Sr2MnCu3As4 (P-4m2)

The starting structure is a calculated one from the Alexandria database (agm004529444).

Method
The geometry is from r2SCAN (our DFT code, 500 eV cutoff) under symmetry constraints. Single-point runs followed with TM (VASP). Values from PBEsol (our DFT code) and the machine-learned potential SevenNet-0 follow a separate relaxation.

Computing times, on virtual CPUs of a shared AMD EPYC server
Method | k-points | One run
r2SCAN (our DFT code) | 7×7×3 | 1.9 min on 1 CPU
r2SCAN (VASP) | 7×7×3 | not given
PBEsol (our DFT code) | 7×7×3 | 64 s on 1 CPU
r2SCAN (our DFT code, second run) | 7×7×3 | 70 s on 1 CPU
TM (VASP) | 7×7×3 | not given
HSE12s (our DFT code) | 7×7×3 | 60 s on 12 CPUs
HSE06 (our DFT code) | 7×7×3 | 66 s on 12 CPUs
SevenNet-0 | n/a | under 1 s on 1 CPU
PBEsol+DMFT (w2dynamics) | 8×8×4 | not given
One run is the wall time to compute the 10-atom cell from scratch, at fixed geometry with those k-points, plus any analysis of its bands, orbitals and charges, which differs between methods. DMFT's k-points and times are for primitive cells, which can have fewer atoms, and one run covers its bands and all the iterations of its loop.

r2SCAN tends to overstate a metal's moments. The formation energy's elemental references include antiferromagnetic fcc Mn. TM is Tao and Mo's meta-GGA, which comes from an expansion of the density matrix. The density of states is a broadened average over interpolated bands, and can be 20% or more from the value at the Fermi level itself. Bulk Sr2MnCu3As4 was computed with parallel spins. At its relaxed geometry under PBEsol, the lower of two antiparallel starts ends about 220 meV per magnetic atom lower, so the moment, gap and stability given are not the ground state's.

Structure
data_Sr2MnCu3As4
_symmetry_space_group_name_H-M 'P-4m2'
_symmetry_Int_Tables_number 115
_cell_length_a 4.351
_cell_length_b 4.351
_cell_length_c 10.202
_cell_angle_alpha 90
_cell_angle_beta 90
_cell_angle_gamma 90
loop_
_atom_site_label
_atom_site_fract_x
_atom_site_fract_y
_atom_site_fract_z
Mn1 0 0 0
Cu1 0.5 0.5 0
Cu2 0.5 0 0.3806
As1 0.5 0.5 0.5
As2 0 0 0.5
As3 0.5 0 0.1379
Sr1 0 0.5 0.2607

Stability
At 0 K, PBEsol finds no imaginary vibration at the zone centre.

Properties
Property | Method and value
Formation energy (eV/atom) | r2SCAN gives −0.674, PBEsol gives −0.527, SevenNet-0 gives −0.523
Bulk modulus (GPa) | PBEsol gives 77, SevenNet-0 gives 68
Density of states within 0.4 eV of E_F (states/eV per atom) | r2SCAN gives 0.21, PBEsol gives 0.36, TM gives 0.30
Shear modulus (GPa) | PBEsol gives 41, SevenNet-0 gives 19